Tetragonal TaOsRh2 from first principles

This crystal was built from TaRuRh2 (P4/mmm) by replacing Ru by Os.

How was it computed?
Structure relaxed by PBEsol in our DFT code. Relaxed separately: the hybrid HSE06 (our DFT code), the machine-learned potential MACE-MPA-0 and the hybrid HISS (our DFT code).

Computing times, on virtual CPUs of a shared AMD EPYC server
Method | k-points | One run
PBEsol (our DFT code) | 10×10×10 | 28 s on 1 CPU
r2SCAN (VASP) | 10×10×10 | not given
HSE06 (our DFT code) | 8×8×8 | 32 s on 4 CPUs
HISS (our DFT code) | 8×8×8 | 38 s on 4 CPUs
RPA@PBEsol (VASP) | n/a | not given
MACE-MPA-0 | n/a | under 1 s on 1 CPU
PBEsol+DMFT (w2dynamics) | 16×16×16 | not given
One run is the wall time to compute the 4-atom cell from scratch, at fixed geometry with those k-points, plus any analysis of its bands, orbitals and charges, which differs between methods. The RPA's time for a cell covers about twenty starts of its program, on the primitive cell and several k-meshes, which count as one run. DMFT's k-points and times are for primitive cells, which can have fewer atoms, and one run covers its bands and all the iterations of its loop.

The Fermi velocity is from interpolated bands, which at times puts it 10 to 20% too low. HSE06 tends to make a metal's bands too wide and its moments too large, so a GGA is often nearer to measurement. HISS tends to make a metal's bands too wide and its moments too large, so a GGA is often nearer to measurement. HISS is a doubly range-separated hybrid on PBE, with exact exchange only at middle range. The density of states is a broadened average over interpolated bands, and can be 20% or more from the value at the Fermi level itself.

Where are the atoms?
data_TaOsRh2
_symmetry_space_group_name_H-M 'P4/mmm'
_symmetry_Int_Tables_number 123
_cell_length_a 3.848
_cell_length_b 3.848
_cell_length_c 3.885
_cell_angle_alpha 90
_cell_angle_beta 90
_cell_angle_gamma 90
loop_
_atom_site_label
_atom_site_fract_x
_atom_site_fract_y
_atom_site_fract_z
Os1 0.5 0.5 0
Rh1 0 0.5 0.5
Ta1 0 0 0

What does the calculation predict?
Property | PBEsol | HSE06 | MACE-MPA-0 | HISS
Formation energy (eV/atom) | −0.432 | −0.567 | −0.431 | n/a
Volume per atom (Å³) | 14.38 | 14.40 | 14.96 | 14.28
Bulk modulus (GPa) | 316 | 322 | 302 | n/a
Density of states at E_F (states/eV per atom) | 0.72 | 0.51 | n/a | 0.43
Shear modulus (GPa) | 177 | 189 | 161 | n/a
Debye temperature from elasticity (K) | 444 | 458 | 426 | n/a
Highest phonon at Γ (cm⁻¹) | 226 | 234 | 196 | 247
Mean Fermi velocity (10⁵ m/s) | 5.0 | 6.1 | n/a | 6.8

It has no band gap in PBEsol, and the states at the Fermi level are mainly Os d and Rh d. It has none in HSE06 or HISS either. Dynamical mean-field theory (PBEsol+DMFT in w2dynamics; U = 4.5 eV and J = 0.67 eV on Rh d) describes the paramagnet at 600 K. Such results depend on U and J. The paramagnet is a Fermi liquid. It has a mass enhancement of 1.0 and no large unscreened d moment.

What is known of its stability?
At 0 K, PBEsol finds no imaginary vibration at the zone centre. The RPA's numerical error is about 5 meV per atom in a crystal with a clear gap and 15 in one without (40 in a magnetic metal), or at times three times that, so it doesn't resolve smaller differences. In RPA@PBEsol (VASP), at the PBEsol geometry and so with some strain energy, this crystal's formation energy from the elements is −0.430 eV/atom.